Computed properties of Mg3Pd2Cu (P4/mmm)

Mg3Pd2Cu was built from Mg3Rh2Cu (P4/mmm) by replacing Rh by Pd.

The geometry is from r2SCAN (our DFT code, 500 eV cutoff) under symmetry constraints. Values from the hybrid HSE06 (our DFT code) and PBEsol (our DFT code) follow a separate relaxation.

Computing times, on virtual CPUs of a shared AMD EPYC server
Method | k-points | One run
r2SCAN (our DFT code) | 11×11×4 | 26 s on 1 CPU
PBEsol (our DFT code) | 11×11×4 | 22 s on 1 CPU
rSCAN (VASP) | 11×11×4 | not given
HSE06 (our DFT code) | 9×9×3 | 43 s on 2 CPUs
One run is the wall time to compute the 6-atom cell from scratch, at fixed geometry with those k-points, plus any analysis of its bands, orbitals and charges, which differs between methods.

The plasma energy is the unscreened one, from the bands' slopes on the Fermi surface, which was sampled on a fine grid of its own, and not on the k-mesh. It is not the plasmon's energy, which is shifted by transitions between bands. Among metals that have been measured, Drude fits to optical data mostly come within 10% of such values for simple and noble metals. They are up to about 40% lower for transition metals and their compounds, and lower still for strongly correlated ones. The mean over directions is a root mean square. The resistivity is only the part that phonons cause in a perfect, ordered crystal, by the Boltzmann equation with harmonic phonons and no thermal expansion. In tests, half of 74 compounds measured 1.1 to 2 times r2SCAN's value, or 1.2 to 2.1 times PBEsol's, in part from their defects. A quarter measured more, carbides often several times as much, and a few about a third less than was computed. The mean over directions is the inverse of the mean conductivity, and is near a polycrystal's value. HSE06 tends to make a metal's bands too wide and its moments too large, so a GGA is often nearer to measurement.

Property | r2SCAN | HSE06 | PBEsol
Formation energy (eV/atom) | −0.499 | −0.612 | −0.483
Volume per atom (Å³) | 15.52 | 15.81 | 15.36
Resistivity from phonons at 300 K (mean over directions), in μΩ cm | 5.76 | n/a | 5.79
Drude plasma energy (mean over directions), in eV | 7.17 | n/a | 6.92

It has no band gap in r2SCAN. It has none in HSE06 either.

At 0 K, r2SCAN finds no imaginary vibration in a supercell of 192 atoms.

Tetragonal, P4/mmm (No. 123), with a = 3.087 Å, c = 9.776 Å
Mg 1a (0, 0, 0), 2g (0, 0, 0.336)
Cu 1d (1/2, 1/2, 1/2)
Pd 2h (1/2, 1/2, 0.168)